Crystal record: ScLaCuGa (F-43m)

ScLaCuGa was modelled from CaLaCuGa (F-43m) by replacing Ca by Sc.

We optimised the atoms and lattice with plane-wave r2SCAN in our DFT code, keeping the symmetry. For comparison we relaxed it with the hybrid HSE06 (our DFT code).

Computing times, on virtual CPUs of a shared AMD EPYC server
Method | k-points | One run
r2SCAN (our DFT code) | 9×9×9 | 28 s on 1 CPU
MS2 (VASP) | 9×9×9 | not given
MS-B86bl (VASP) | 9×9×9 | not given
HSE06 (our DFT code) | 7×7×7 | 58 s on 2 CPUs
One run is the wall time to compute the 4-atom cell from scratch, at fixed geometry with those k-points, plus any analysis of its bands, orbitals and charges, which differs between methods.

A machine-learned potential finds that this structure, once disturbed, distorts and gains at least 13 meV per atom. The plasma energy is the unscreened one, from the bands' slopes on the Fermi surface, which was sampled on a fine grid of its own, and not on the k-mesh. It is not the plasmon's energy, which is shifted by transitions between bands. Among metals that have been measured, Drude fits to optical data mostly come within 10% of such values for simple and noble metals. They are up to about 40% lower for transition metals and their compounds, and lower still for strongly correlated ones. The product ρλ of resistivity and mean free path follows from the Fermi surface alone, which was sampled on a fine grid of its own, and not on the k-mesh. It assumes one mean free path λ for all electrons, and gives neither ρ nor λ by itself. The smaller it is, the less resistivity a thin film's or wire's surfaces add. As a guide to real films it is rough: among metals that have been measured, fits to resistivity against thickness match it for some, and are larger for most, at times tenfold. HSE06 tends to make a metal's bands too wide and its moments too large, so a GGA is often nearer to measurement.

The crystal is cubic, F-43m (No. 216), with a = 7.075 Å. Its sites are Sc 4a (0, 0, 0); Cu 4c (1/4, 1/4, 1/4); Ga 4d (1/4, 1/4, 3/4); La 4b (0, 0, 1/2).

Method | Formation energy (eV/atom) | Volume per atom (Å³) | Drude plasma energy (mean over directions), in eV | Resistivity times mean free path, ρλ (mean over directions), in 10⁻¹⁶ Ω m²
r2SCAN | −0.359 | 22.13 | 2.55 | 21.2
HSE06 | −0.402 | 22.42 | n/a | n/a

It has no band gap in r2SCAN, and the states at the Fermi level are mainly Sc d and La d. It has none in HSE06 either.

At 0 K, PBEsol in our DFT code finds no imaginary vibration at the zone centre, though the machine-learned potential PET-MAD-S 1.6 finds it unstable against strain.